CmBr3 (P63/m)

CmBr3 was modelled from CmCl3 (P63/m) by replacing Cl by Br.

The geometry is from PBEsol (our DFT code, 420 eV cutoff) under symmetry constraints. Values from the hybrid HSE06 (our DFT code) follow a separate relaxation.

Computing times, on virtual CPUs of a shared AMD EPYC server
Method | k-points | One run
PBEsol (our DFT code) | 4×4×6 | 60 s on 1 CPU
r2SCAN (our DFT code) | 4×4×6 | 52 s on 1 CPU
HISS (our DFT code) | 2×2×4 | 50 s on 6 CPUs
HSE06 (our DFT code) | 2×2×4 | 97 s on 2 CPUs
HSE06 (VASP) | 2×2×3 | not given
HSE06+BSE (VASP) | 4×4×5 | not given
One run is the wall time to compute the 8-atom cell from scratch, at fixed geometry with those k-points, plus any analysis of its bands, orbitals and charges, which differs between methods. Semilocal runs correct the energies, forces and stresses of HISS (our DFT code) and HSE06 (our DFT code) for a coarse k-mesh, and a single run's time leaves them out. The time of a method with +BSE in its name includes its semilocal bands and screening, but not the run whose gap it borrows.

The formation energy's elemental references include the Br2 molecule and fcc Cm. Spin-orbit coupling is strong in a 5f shell, and a method leaves it out unless its name or settings say otherwise. Spin-orbit coupling splits 5f bands by about 1 eV, so the gaps, masses and densities of states of a method without it are rough. PBEsol: Without a Hubbard U, the 5f levels lie too near the Fermi level, and PBEsol's volumes for magnetic 5f compounds are typically 4 to 5% below the measured ones. HSE06: A partly filled 5f shell can settle in one of several states, which need not be the lowest, nor the same in every cell. The HSE06 k-mesh is coarse, which can put its gap about 0.05 eV off. Bulk CmBr3 was computed with parallel spins. At its relaxed geometry under PBEsol, the lower of two antiparallel starts ends within 15 meV per magnetic atom, so the true order is left open.

Method | Band gap (eV) | Formation energy (eV/atom) | Spin moment per atom (μB) | Volume per atom (Å³)
PBEsol | 1.99 | −1.965 | 1.75 | 28.54
HSE06 | 4.11 | n/a | 1.75 | 30.83

In PBEsol the valence edge is mainly Br p; the conduction edge is mainly Cm f.

A sample of this composition has been made, with a cell that fits Cmcm (Asprey et al., 1965).

At 0 K, PBEsol finds no imaginary vibration at the zone centre.

The crystal is hexagonal (P63/m). Its primitive cell in POSCAR format:
CmBr3
1.0
3.9602 6.8592 0
3.9602 -6.8592 0
0 0 -4.2031
Br Cm
6 2
Direct
0.7002 0.6112 0.75
0.6112 0.911 0.25
0.911 0.2998 0.75
0.2998 0.3888 0.25
0.3888 0.089 0.75
0.089 0.7002 0.25
0.3333 0.6667 0.75
0.6667 0.3333 0.25